Relaxed structures: TiC

A uniaxial stress strained TiC along [110]. Positive strain is tensile. The atoms and the rest of the lattice relaxed, so that the only stress is the imposed one.

TiC (Fm-3m), relaxed in TPSS (VASP):
{"group": "Fm-3m", "cell": {"a": 4.333}, "sites": [["C", "4b", 0, 0, 0.5], ["Ti", "4a", 0, 0, 0]]}

TiC (Fm-3m), +0.5% uniaxial strain along [110], relaxed in LDA (our DFT code):
{"group": "Immm", "cell": {"a": 3.009, "b": 3.029, "c": 4.258}, "sites": [["C", "2c", 0, 0, 0.5], ["Ti", "2a", 0, 0, 0]]}

TiC (Fm-3m), +0.5% uniaxial strain along [110], relaxed in MS-B86bl (VASP):
{"group": "Immm", "cell": {"a": 3.064, "b": 3.084, "c": 4.336}, "sites": [["C", "2c", 0, 0, 0.5], ["Ti", "2a", 0, 0, 0]]}

TiC (Fm-3m), +0.5% uniaxial strain along [110], relaxed in TPSS (VASP):
{"group": "Immm", "cell": {"a": 3.059, "b": 3.079, "c": 4.329}, "sites": [["C", "2c", 0, 0, 0.5], ["Ti", "2a", 0, 0, 0]]}

TiC (Fm-3m), +0.5% uniaxial strain along [110], relaxed in HSE06 (our DFT code):
{"group": "Immm", "cell": {"a": 3.041, "b": 3.059, "c": 4.3}, "sites": [["C", "2c", 0, 0, 0.5], ["Ti", "2a", 0, 0, 0]]}

TiC (Fm-3m), +1% uniaxial strain along [110], relaxed in LDA (our DFT code):
{"group": "Immm", "cell": {"a": 3.004, "b": 3.044, "c": 4.255}, "sites": [["C", "2c", 0, 0, 0.5], ["Ti", "2a", 0, 0, 0]]}

TiC (Fm-3m), +1% uniaxial strain along [110], relaxed in MS-B86bl (VASP):
{"group": "Immm", "cell": {"a": 3.06, "b": 3.099, "c": 4.333}, "sites": [["C", "2c", 0, 0, 0.5], ["Ti", "2a", 0, 0, 0]]}

TiC (Fm-3m), +1% uniaxial strain along [110], relaxed in TPSS (VASP):
{"group": "Immm", "cell": {"a": 3.055, "b": 3.094, "c": 4.326}, "sites": [["C", "2c", 0, 0, 0.5], ["Ti", "2a", 0, 0, 0]]}

TiC (Fm-3m), +1% uniaxial strain along [110], relaxed in HSE06 (our DFT code):
{"group": "Immm", "cell": {"a": 3.038, "b": 3.075, "c": 4.296}, "sites": [["C", "2c", 0, 0, 0.5], ["Ti", "2a", 0, 0, 0]]}

TiC (Fm-3m), +1.5% uniaxial strain along [110], relaxed in r2SCAN (our DFT code):
{"group": "Immm", "cell": {"a": 3.05, "b": 3.106, "c": 4.316}, "sites": [["C", "2c", 0, 0, 0.5], ["Ti", "2a", 0, 0, 0]]}

TiC (Fm-3m), +1.5% uniaxial strain along [110], relaxed in PBEsol (VASP):
{"group": "Immm", "cell": {"a": 3.024, "b": 3.082, "c": 4.285}, "sites": [["C", "2c", 0, 0, 0.5], ["Ti", "2a", 0, 0, 0]]}

TiC (Fm-3m), +1.5% uniaxial strain along [110], relaxed in LDA (our DFT code):
{"group": "Immm", "cell": {"a": 3.0, "b": 3.059, "c": 4.252}, "sites": [["C", "2c", 0, 0, 0.5], ["Ti", "2a", 0, 0, 0]]}

TiC (Fm-3m), +1.5% uniaxial strain along [110], relaxed in MS-B86bl (VASP):
{"group": "Immm", "cell": {"a": 3.057, "b": 3.115, "c": 4.329}, "sites": [["C", "2c", 0, 0, 0.5], ["Ti", "2a", 0, 0, 0]]}

TiC (Fm-3m), +1.5% uniaxial strain along [110], relaxed in TPSS (VASP):
{"group": "Immm", "cell": {"a": 3.051, "b": 3.11, "c": 4.323}, "sites": [["C", "2c", 0, 0, 0.5], ["Ti", "2a", 0, 0, 0]]}

TiC (Fm-3m), +1.5% uniaxial strain along [110], relaxed in HSE06 (our DFT code):
{"group": "Immm", "cell": {"a": 3.035, "b": 3.09, "c": 4.291}, "sites": [["C", "2c", 0, 0, 0.5], ["Ti", "2a", 0, 0, 0]]}

TiC (Fm-3m), +1.5% uniaxial strain along [110], other dimensions held, relaxed in r2SCAN (our DFT code):
{"group": "Immm", "cell": {"a": 3.06, "b": 3.106, "c": 4.328}, "sites": [["C", "2c", 0, 0, 0.5], ["Ti", "2a", 0, 0, 0]]}

TiC (Fm-3m), +1.5% uniaxial strain along [110], other dimensions held, relaxed in PBEsol (VASP):
{"group": "Immm", "cell": {"a": 3.037, "b": 3.082, "c": 4.295}, "sites": [["C", "2c", 0, 0, 0.5], ["Ti", "2a", 0, 0, 0]]}

TiC (Fm-3m), +1.5% uniaxial strain along [110], other dimensions held, relaxed in LDA (our DFT code):
{"group": "Immm", "cell": {"a": 3.013, "b": 3.059, "c": 4.262}, "sites": [["C", "2c", 0, 0, 0.5], ["Ti", "2a", 0, 0, 0]]}

TiC (Fm-3m), +1.5% uniaxial strain along [110], other dimensions held, relaxed in MS-B86bl (VASP):
{"group": "Immm", "cell": {"a": 3.069, "b": 3.115, "c": 4.34}, "sites": [["C", "2c", 0, 0, 0.5], ["Ti", "2a", 0, 0, 0]]}

TiC (Fm-3m), +1.5% uniaxial strain along [110], other dimensions held, relaxed in TPSS (VASP):
{"group": "Immm", "cell": {"a": 3.064, "b": 3.11, "c": 4.333}, "sites": [["C", "2c", 0, 0, 0.5], ["Ti", "2a", 0, 0, 0]]}

TiC (Fm-3m), +1.5% uniaxial strain along [110], other dimensions held, relaxed in HSE06 (our DFT code):
{"group": "Immm", "cell": {"a": 3.044, "b": 3.09, "c": 4.305}, "sites": [["C", "2c", 0, 0, 0.5], ["Ti", "2a", 0, 0, 0]]}
